Computed properties of V6Ir3Rh (Amm2)

This crystal was modelled from V3Rh2 (I4/mmm) by replacing 75% of the Rh by Ir in an ordered pattern.

r2SCAN: meta-GGA DFT (VASP), gave the structure
PBEsol: plane-wave DFT (Quantum ESPRESSO), relaxed for itself
MACE-MPA-0: machine-learned potential, relaxed for itself

Computing times, on virtual CPUs of a shared Intel Xeon server
Method | k-points | One run
r2SCAN (VASP) | 8×7×7 | not given
r2SCAN (GPAW) | 8×7×7 | 16 min on 8 CPUs
PBEsol (Quantum ESPRESSO) | 8×7×7 | not given
MACE-MPA-0 | n/a | under 1 s on 1 CPU
One run is the wall time to compute the 10-atom cell from scratch, at fixed geometry with those k-points, plus any analysis of its bands, orbitals and charges, which differs between methods.

The density of states is a broadened average over interpolated bands, and can be 20% or more from the value at the Fermi level itself.

Property | Method and value
Formation energy (eV/atom) | r2SCAN gives −0.338, PBEsol gives −0.280, MACE-MPA-0 gives −0.303
Volume per atom (Å³) | r2SCAN gives 13.63, PBEsol gives 13.30, MACE-MPA-0 gives 13.53
Bulk modulus (GPa) | MACE-MPA-0 gives 204
Density of states within 0.4 eV of E_F (states/eV per atom) | r2SCAN gives 0.91, PBEsol gives 0.93

It has no band gap in r2SCAN, and the states at the Fermi level are mainly V d and Ir d.

At 0 K, MACE-MPA-0 finds no imaginary vibration in a supercell of 40 atoms. Its r2SCAN energy of mixing from V3Rh2 and V3Ir2 in the I4/mmm structure is −4 meV/atom.

The crystal is orthorhombic (Amm2). Its primitive cell in extended XYZ format, in Å:
10
Lattice="-2.9303 2.9303 0 -2.9358 -2.9358 0 -1.4679 -1.4679 7.924" pbc="T T T"
V -1.468 -1.468 7.917
V -2.933 -0.003 0.004
V -2.936 -2.936 6.427
V -2.933 -0.003 6.427
V -4.401 -1.471 1.487
V -1.468 -1.468 1.495
Ir -2.936 -2.936 2.943
Ir -2.933 -0.003 2.948
Ir -4.401 -1.471 4.995
Rh -1.468 -1.468 4.975